Computed properties of Y2ZrC2N (C2/m)

This crystal was derived from Y2ZrN3 (P-3m1) by replacing 66.7% of the N by C in an ordered pattern.

Method
r2SCAN: meta-GGA DFT, gave the structure
HSE06: hybrid DFT, relaxed for itself
PBEsol: plane-wave DFT, relaxed for itself

Computing times, on virtual CPUs of a shared AMD EPYC server
Method | k-points | One run
r2SCAN | 9×9×9 | 2.1 min on 2 CPUs
PBEsol | 9×9×9 | 2.5 min on 1 CPU
r2SCAN (second run) | 9×9×9 | 94 s on 2 CPUs
HSE06 | 9×9×9 | 67 s on 16 CPUs
One run is the wall time to compute the 12-atom cell from scratch, at fixed geometry with those k-points, plus any analysis of its bands, orbitals and charges, which differs between methods.

The formation energy's elemental references include diamond-cubic C. HSE06 tends to make a metal's bands too wide and its moments too large, so a GGA is often nearer to measurement. The density of states is a broadened average over interpolated bands, and can be 20% or more from the value at the Fermi level itself.

Structure
The crystal is monoclinic (C2/m). Its primitive cell in fractional coordinates:
a, b, c = 3.433, 5.945, 9.275 Å; α, β, γ = 71.47°, 79.34°, 90°
C 0.7512 0.7535 0.4977
C 0.2488 0.2465 0.5023
C 0.073 0.4049 0.8541
C 0.927 0.5951 0.1459
N 0.5734 0.9099 0.8532
N 0.4266 0.0901 0.1468
Y 0.3365 0.6739 0.327
Y 0.8383 0.1687 0.3235
Y 0.6635 0.3261 0.673
Y 0.1617 0.8313 0.6765
Zr 0 0 0
Zr 0.5 0.5 0

Properties
Property | r2SCAN | HSE06 | PBEsol
Formation energy (eV/atom) | −0.968 | −0.820 | −0.842
Volume per atom (Å³) | 14.67 | 14.53 | 14.23
Bulk modulus (GPa) | n/a | n/a | 173
Density of states within 0.4 eV of E_F (states/eV per atom) | 0.41 | 0.33 | 0.40
Shear modulus (GPa) | n/a | n/a | 108
Debye temperature from elasticity (K) | n/a | n/a | 579

It has no band gap in r2SCAN, and the states at the Fermi level are mainly C p and Y d. It has none in HSE06 either.

Stability
At 0 K, r2SCAN finds no imaginary vibration at the zone centre. Its r2SCAN energy of mixing from Y2ZrN3 and Y2ZrC3 in the P-3m1 structure is −5 meV/atom.